Relaxed structures: TlCr5S8

One point defect at a time was put into TlCr5S8: S vacancy (site 3 of 4); Cr vacancy (site 1 of 3); Cr vacancy (site 2 of 3). The perfect cell has 28 atoms. Its lattice was held, and the atoms relaxed.

TlCr5S8 (C2/m), spin-polarized, not the ground state, relaxed in r2SCAN:
{"group": "C2/m", "cell": {"a": 18.002, "b": 3.485, "c": 8.723, "beta": 105.47}, "sites": [["Cr", "2d", 0, 0.5, 0.5], ["Cr", "4i", 0.1581, 0, 0.4718], ["Cr", "4i", 0.2044, 0, 0.8348], ["S", "4i", 0.0772, 0, 0.6473], ["S", "4i", 0.0839, 0.5, 0.3257], ["S", "4i", 0.1711, 0.5, 0.9866], ["S", "4i", 0.2377, 0.5, 0.6554], ["Tl", "2a", 0, 0, 0]]}

TlCr5S8 (started in C2/m), spin-polarized, not the ground state, relaxed in PBEsol (doubtful: it relaxed to a cell whose proportions differ from the given one's by over 8%):
{"group": "P-1", "cell": {"a": 3.431, "b": 8.503, "c": 9.01, "alpha": 104.83, "beta": 100.97, "gamma": 90.0}, "sites": [["Cr", "1e", 0.5, 0.5, 0], ["Cr", "2i", 0.1581, 0.4713, 0.3158], ["Cr", "2i", 0.2035, 0.8344, 0.4073], ["S", "2i", 0.0764, 0.6511, 0.1528], ["S", "2i", 0.2624, 0.3442, 0.5249], ["S", "2i", 0.3293, 0.0109, 0.6586], ["S", "2i", 0.4156, 0.6762, 0.8316], ["Tl", "1a", 0, 0, 0]]}

A neutral S vacancy (site 3 of 4) in TlCr5S8 (C2/m), 28-atom cell, spin-polarized, not the ground state, relaxed in r2SCAN:
27
Lattice="0 6.9694 0 2.3079 0 -8.412 -9.001 -1.7424 0.0203" pbc="T T T"
S -0.818 1.747 -8.298
Cr -1.836 0.101 -6.946
Cr -1.845 3.384 -6.947
S -5.935 0.011 -5.663
S -5.946 3.477 -5.655
S 0.077 -0.012 -5.48
S 0.071 3.502 -5.486
S -2.779 5.229 -5.537
S -2.781 1.746 -5.381
Cr -4.972 1.744 -4.409
Cr -4.951 5.229 -4.44
Cr 1.122 1.747 -4.248
Cr 1.119 5.226 -4.221
Cr -1.771 -0.01 -3.94
Cr -1.772 3.499 -3.939
S -6.848 5.235 -2.99
S -3.94 -0.017 -2.861
S -6.833 1.739 -2.948
S -3.941 3.505 -2.86
S -0.762 1.745 -2.746
S -0.763 5.229 -2.693
Cr -4.944 1.743 -1.387
Cr -5.014 5.227 -1.434
S -5.884 -0.012 -0.103
S -5.89 3.498 -0.106
Tl -8.748 1.701 -0.026
Tl -8.637 5.224 -0.016

A neutral S vacancy (site 3 of 4) in TlCr5S8 (C2/m), 28-atom cell, spin-polarized, not the ground state, relaxed in PBEsol (doubtful: it relaxed to a cell whose proportions differ from the given one's by over 8%):
27
Lattice="0 6.8611 0 2.2335 0 -8.2045 -8.8457 -1.7153 -0.0172" pbc="T T T"
Tl -6.334 5.163 -8.215
S -0.839 1.715 -8.101
Cr -1.838 0.078 -6.773
Cr -1.842 3.353 -6.777
S -5.843 0.009 -5.562
S -5.859 3.421 -5.553
S 0.085 -0.014 -5.389
S 0.075 3.446 -5.392
S -2.753 5.146 -5.43
S -2.766 1.714 -5.328
Cr -4.889 5.144 -4.35
Cr -4.902 1.716 -4.327
Cr 1.095 1.726 -4.138
Cr 1.086 5.135 -4.105
Cr -1.739 -0.015 -3.867
Cr -1.741 3.45 -3.869
S -6.742 1.71 -2.875
S -6.754 5.151 -2.9
S -3.874 -0.018 -2.809
S -3.875 3.449 -2.809
S -0.773 1.718 -2.68
S -0.775 5.146 -2.628
Cr -4.866 1.714 -1.386
Cr -4.956 5.146 -1.437
S -5.794 -0.017 -0.112
Tl -8.546 1.694 -0.053
S -5.798 3.448 -0.115

A neutral Cr vacancy (site 1 of 3) in TlCr5S8 (C2/m), 28-atom cell, spin-polarized, not the ground state, relaxed in r2SCAN:
{"group": "P-1", "cell": {"a": 6.969, "b": 8.723, "c": 9.168, "alpha": 105.18, "beta": 100.96, "gamma": 90.0}, "sites": [["Cr", "1e", 0.5, 0.5, 0], ["Cr", "2i", 0.1526, 0.1681, 0.5961], ["Cr", "2i", 0.165, 0.5313, 0.6906], ["Cr", "2i", 0.3195, 0.4688, 0.31], ["Cr", "2i", 0.3557, 0.8323, 0.4076], ["S", "2i", 0.0458, 0.3165, 0.1846], ["S", "2i", 0.0871, 0.9865, 0.3448], ["S", "2i", 0.1191, 0.6525, 0.474], ["S", "2i", 0.2099, 0.3543, 0.8412], ["S", "2i", 0.2897, 0.6467, 0.159], ["S", "2i", 0.3822, 0.3484, 0.5256], ["S", "2i", 0.4153, 0.0133, 0.6587], ["S", "2i", 0.4589, 0.6748, 0.834], ["Tl", "2i", 0.2648, 0.9866, 0.05]]}

A neutral Cr vacancy (site 1 of 3) in TlCr5S8 (C2/m), 28-atom cell, spin-polarized, not the ground state, relaxed in PBEsol (doubtful: it relaxed to a cell whose proportions differ from the given one's by over 8%):
{"group": "P-1", "cell": {"a": 6.861, "b": 8.503, "c": 9.01, "alpha": 104.83, "beta": 100.97, "gamma": 90.0}, "sites": [["Cr", "1e", 0.5, 0.5, 0], ["Cr", "2i", 0.1542, 0.1707, 0.5966], ["Cr", "2i", 0.1624, 0.5325, 0.6932], ["Cr", "2i", 0.3167, 0.4677, 0.3076], ["Cr", "2i", 0.3562, 0.8302, 0.4067], ["S", "2i", 0.046, 0.3113, 0.1843], ["S", "2i", 0.0868, 0.9871, 0.3458], ["S", "2i", 0.1191, 0.6522, 0.4742], ["S", "2i", 0.2084, 0.3526, 0.8437], ["S", "2i", 0.2873, 0.6485, 0.1563], ["S", "2i", 0.3827, 0.3499, 0.5254], ["S", "2i", 0.4153, 0.0115, 0.6587], ["S", "2i", 0.4581, 0.6758, 0.833], ["Tl", "2i", 0.2636, 0.9843, 0.0492]]}

A neutral Cr vacancy (site 2 of 3) in TlCr5S8 (C2/m), 28-atom cell, spin-polarized, not the ground state, relaxed in r2SCAN:
27
Lattice="0 6.9694 0 2.3079 0 -8.412 -9.001 -1.7424 0.0203" pbc="T T T"
S -0.796 5.218 -8.364
S -0.77 1.75 -8.233
Cr -1.719 -0.057 -7.022
Cr -1.746 3.539 -7.021
S -5.987 0.053 -5.583
S -5.984 3.43 -5.566
S -2.804 1.734 -5.53
S -2.78 5.238 -5.544
S 0.112 -0.008 -5.405
S 0.1 3.492 -5.401
Cr -4.996 1.731 -4.454
Cr -7.805 -0.028 -4.155
Cr -7.8 3.511 -4.142
Cr -1.819 -0.008 -3.97
Cr -1.829 3.498 -3.995
S -6.804 1.738 -2.901
S -3.93 0.085 -2.846
S -0.807 1.762 -2.776
S -3.932 3.405 -2.847
S -6.912 5.229 -2.849
S -0.824 5.212 -2.759
Cr -4.923 5.222 -1.567
Cr -4.829 1.746 -1.375
S -5.813 -0.028 -0.138
S -5.835 3.511 -0.14
Tl -0.485 3.486 -0.026
Tl -8.358 5.233 -0.01

A neutral Cr vacancy (site 2 of 3) in TlCr5S8 (C2/m), 28-atom cell, spin-polarized, not the ground state, relaxed in PBEsol (doubtful: it relaxed to a cell whose proportions differ from the given one's by over 8%):
27
Lattice="0 6.8611 0 2.2335 0 -8.2045 -8.8457 -1.7153 -0.0172" pbc="T T T"
S -0.828 5.142 -8.189
S -0.812 1.718 -8.042
Tl -6.564 1.73 -7.835
Cr -1.747 -0.068 -6.869
Cr -1.752 3.499 -6.864
S -5.847 0.015 -5.492
S -5.854 3.41 -5.477
S -2.816 1.712 -5.406
S -2.781 5.15 -5.422
S 0.098 -0.011 -5.33
S 0.087 3.437 -5.308
Cr -4.971 1.705 -4.32
Cr -7.656 -0.034 -4.137
Cr -7.657 3.459 -4.119
Cr -1.807 -0.008 -3.921
Cr -1.818 3.439 -3.916
S -3.865 0.06 -2.792
S -6.765 1.709 -2.809
S -3.873 3.37 -2.794
S -0.805 1.726 -2.744
S -6.904 5.147 -2.724
S -0.826 5.135 -2.724
Cr -4.86 5.144 -1.566
Cr -4.732 1.717 -1.406
S -5.75 -0.015 -0.166
S -5.757 3.446 -0.164
Tl -8.529 5.16 -0.25
